Relaxed structures: Nb3N

Films of Nb3N with (100) faces were cut to different thicknesses. Each has the bulk's composition, and bare surfaces. The in-plane lattice was held at the bulk's, and all atoms relaxed.

Nb3N (Pnma), relaxed in r2SCAN:
{"group": "Pnma", "cell": {"a": 5.517, "b": 8.016, "c": 5.471}, "sites": [["N", "4a", 0, 0, 0], ["Nb", "4c", 0.0719, 0.25, 0.1326], ["Nb", "8d", 0.1638, 0.073, 0.6579]]}

Nb3N (Pnma), relaxed in PBEsol:
{"group": "Pnma", "cell": {"a": 5.488, "b": 7.946, "c": 5.416}, "sites": [["N", "4a", 0, 0, 0], ["Nb", "4c", 0.073, 0.25, 0.134], ["Nb", "8d", 0.1642, 0.0738, 0.6577]]}

The (100) surface of Nb3N (Pnma), 5.5 Å film, relaxed in r2SCAN:
16
Lattice="8.0154 0 0 0 5.4702 0 0 0 17.5466" pbc="T T F"
Nb 0.719 4.565 6.756
Nb 3.289 4.565 6.756
Nb 2.004 1.911 7.15
N 4.014 2.717 7.328
N 8.009 2.717 7.328
Nb 6.012 3.531 7.921
Nb 4.576 0.937 8.248
Nb 7.447 0.937 8.248
Nb 0.568 3.672 9.299
Nb 3.439 3.672 9.299
Nb 2.004 0.796 9.626
N 0.007 5.452 10.219
N 4.001 5.452 10.219
Nb 6.012 4.646 10.397
Nb 4.727 1.83 10.791
Nb 7.296 1.83 10.791

The (100) surface of Nb3N (Pnma), 5.5 Å film, relaxed in PBEsol:
16
Lattice="7.9459 0 0 0 5.4156 0 0 0 17.5466" pbc="T T F"
Nb 0.711 4.528 6.764
Nb 3.262 4.528 6.764
Nb 1.986 1.896 7.16
N 3.985 2.691 7.332
N 7.934 2.691 7.332
Nb 5.959 3.492 7.924
Nb 4.539 0.918 8.252
Nb 7.38 0.918 8.252
Nb 0.566 3.626 9.295
Nb 3.407 3.626 9.295
Nb 1.986 0.784 9.623
N 0.012 5.399 10.215
N 3.961 5.399 10.215
Nb 5.959 4.604 10.387
Nb 4.684 1.82 10.783
Nb 7.235 1.82 10.783

The (100) surface of Nb3N (Pnma), 8.2 Å film, relaxed in r2SCAN:
24
Lattice="8.0154 0 0 0 5.4702 0 0 0 20.2907" pbc="T T F"
Nb 0.712 4.505 6.732
Nb 3.296 4.505 6.732
Nb 2.004 1.852 7.168
N 4.043 2.639 7.321
N 7.98 2.639 7.321
Nb 6.012 3.41 7.861
Nb 4.563 0.829 8.249
Nb 7.46 0.829 8.249
Nb 0.584 3.594 9.246
Nb 3.424 3.594 9.246
Nb 2.004 0.754 9.704
N 0 0 10.145
N 4.008 0 10.145
Nb 6.012 4.716 10.586
Nb 4.591 1.876 11.045
Nb 7.432 1.876 11.045
Nb 0.555 4.642 12.041
Nb 3.453 4.642 12.041
Nb 2.004 2.06 12.429
N 0.035 2.831 12.969
N 3.973 2.831 12.969
Nb 6.012 3.619 13.122
Nb 4.72 0.965 13.558
Nb 7.303 0.965 13.558

The (100) surface of Nb3N (Pnma), 8.2 Å film, relaxed in PBEsol:
24
Lattice="7.9459 0 0 0 5.4156 0 0 0 20.2907" pbc="T T F"
Nb 0.698 4.463 6.754
Nb 3.275 4.463 6.754
Nb 1.986 1.844 7.184
N 4.013 2.614 7.327
N 7.906 2.614 7.327
Nb 5.959 3.395 7.877
Nb 4.532 0.823 8.263
Nb 7.387 0.823 8.263
Nb 0.577 3.554 9.256
Nb 3.396 3.554 9.256
Nb 1.986 0.744 9.696
N 0 0 10.145
N 3.973 0 10.145
Nb 5.959 4.671 10.594
Nb 4.55 1.862 11.035
Nb 7.369 1.862 11.035
Nb 0.559 4.593 12.028
Nb 3.414 4.593 12.028
Nb 1.986 2.02 12.413
N 0.04 2.802 12.964
N 3.933 2.802 12.964
Nb 5.959 3.571 13.107
Nb 4.671 0.952 13.537
Nb 7.248 0.952 13.537

The (100) surface of Nb3N (Pnma), 11.0 Å film, relaxed in r2SCAN:
32
Lattice="8.0154 0 0 0 5.4702 0 0 0 23.0348" pbc="T T F"
Nb 0.727 4.555 6.697
Nb 3.28 4.555 6.697
Nb 2.004 1.897 7.158
N 4.03 2.697 7.327
N 7.993 2.697 7.327
Nb 6.012 3.467 7.858
Nb 4.56 0.886 8.25
Nb 7.463 0.886 8.25
Nb 0.58 3.625 9.254
Nb 3.428 3.625 9.254
Nb 2.004 0.777 9.707
N 4.018 0.034 10.142
N 8.006 0.034 10.142
Nb 6.012 4.75 10.54
Nb 4.607 1.904 11.038
Nb 7.417 1.904 11.038
Nb 0.599 4.639 11.996
Nb 3.409 4.639 11.996
Nb 2.004 2.015 12.495
N 0.01 2.769 12.893
N 3.998 2.769 12.893
Nb 6.012 3.512 13.328
Nb 4.588 0.89 13.781
Nb 7.435 0.89 13.781
Nb 0.552 3.621 14.785
Nb 3.456 3.621 14.785
Nb 2.004 0.732 15.177
N 0.023 5.432 15.708
N 3.985 5.432 15.708
Nb 6.012 4.632 15.877
Nb 4.735 1.82 16.337
Nb 7.288 1.82 16.337

The (100) surface of Nb3N (Pnma), 11.0 Å film, relaxed in PBEsol:
32
Lattice="7.9459 0 0 0 5.4156 0 0 0 23.0348" pbc="T T F"
Nb 0.709 4.509 6.726
Nb 3.264 4.509 6.726
Nb 1.986 1.884 7.184
N 4 2.669 7.339
N 7.919 2.669 7.339
Nb 5.959 3.449 7.889
Nb 4.528 0.876 8.272
Nb 7.39 0.876 8.272
Nb 0.577 3.586 9.267
Nb 3.396 3.586 9.267
Nb 1.986 0.763 9.711
N 3.982 0.032 10.148
N 7.937 0.032 10.148
Nb 5.959 4.696 10.551
Nb 4.57 1.886 11.039
Nb 7.349 1.886 11.039
Nb 0.597 4.594 11.996
Nb 3.376 4.594 11.996
Nb 1.986 1.988 12.483
N 0.009 2.74 12.887
N 3.964 2.74 12.887
Nb 5.959 3.471 13.324
Nb 4.55 0.878 13.768
Nb 7.369 0.878 13.768
Nb 0.555 3.584 14.763
Nb 3.417 3.584 14.763
Nb 1.986 0.741 15.146
N 0.027 5.377 15.695
N 3.946 5.377 15.695
Nb 5.959 4.592 15.851
Nb 4.682 1.801 16.309
Nb 7.237 1.801 16.309

The (100) surface of Nb3N (Pnma), 13.7 Å film, relaxed in r2SCAN:
40
Lattice="8.0154 0 0 0 5.4702 0 0 0 25.7789" pbc="T T F"
Nb 0.722 4.511 6.693
Nb 3.286 4.511 6.693
Nb 2.004 1.859 7.157
N 4.034 2.654 7.314
N 7.989 2.654 7.314
Nb 6.012 3.424 7.847
Nb 4.562 0.844 8.242
Nb 7.461 0.844 8.242
Nb 0.576 3.588 9.241
Nb 3.431 3.588 9.241
Nb 2.004 0.739 9.697
N 4.015 5.468 10.133
N 8.008 5.468 10.133
Nb 6.012 4.728 10.54
Nb 4.603 1.862 11.04
Nb 7.42 1.862 11.04
Nb 0.591 4.61 11.99
Nb 3.417 4.61 11.99
Nb 2.004 2.009 12.496
N 0 2.735 12.889
N 4.008 2.735 12.889
Nb 6.012 3.461 13.283
Nb 4.598 0.86 13.788
Nb 7.425 0.86 13.788
Nb 0.595 3.608 14.739
Nb 3.412 3.608 14.739
Nb 2.004 0.743 15.239
N 0.007 0.002 15.646
N 4 0.002 15.646
Nb 6.012 4.731 16.082
Nb 4.584 1.882 16.538
Nb 7.439 1.882 16.538
Nb 0.554 4.626 17.537
Nb 3.453 4.626 17.537
Nb 2.004 2.046 17.932
N 0.026 2.816 18.465
N 3.981 2.816 18.465
Nb 6.012 3.612 18.622
Nb 4.73 0.959 19.086
Nb 7.294 0.959 19.086

The (100) surface of Nb3N (Pnma), 13.7 Å film, relaxed in PBEsol:
40
Lattice="7.9459 0 0 0 5.4156 0 0 0 25.7789" pbc="T T F"
Nb 0.7 4.466 6.728
Nb 3.273 4.466 6.728
Nb 1.986 1.85 7.189
N 4.005 2.627 7.331
N 7.914 2.627 7.331
Nb 5.959 3.41 7.885
Nb 4.529 0.838 8.272
Nb 7.39 0.838 8.272
Nb 0.574 3.554 9.26
Nb 3.399 3.554 9.26
Nb 1.986 0.732 9.712
N 3.98 0.001 10.147
N 7.939 0.001 10.147
Nb 5.959 4.679 10.561
Nb 4.567 1.85 11.048
Nb 7.351 1.85 11.048
Nb 0.59 4.566 11.995
Nb 3.383 4.566 11.995
Nb 1.986 1.982 12.492
N 0 2.708 12.889
N 3.973 2.708 12.889
Nb 5.959 3.433 13.286
Nb 4.563 0.85 13.784
Nb 7.356 0.85 13.784
Nb 0.594 3.566 14.73
Nb 3.378 3.566 14.73
Nb 1.986 0.737 15.217
N 0.007 5.415 15.632
N 3.966 5.415 15.632
Nb 5.959 4.683 16.067
Nb 4.547 1.862 16.519
Nb 7.372 1.862 16.519
Nb 0.556 4.577 17.507
Nb 3.417 4.577 17.507
Nb 1.986 2.006 17.894
N 0.032 2.788 18.448
N 3.941 2.788 18.448
Nb 5.959 3.566 18.59
Nb 4.673 0.95 19.051
Nb 7.246 0.95 19.051
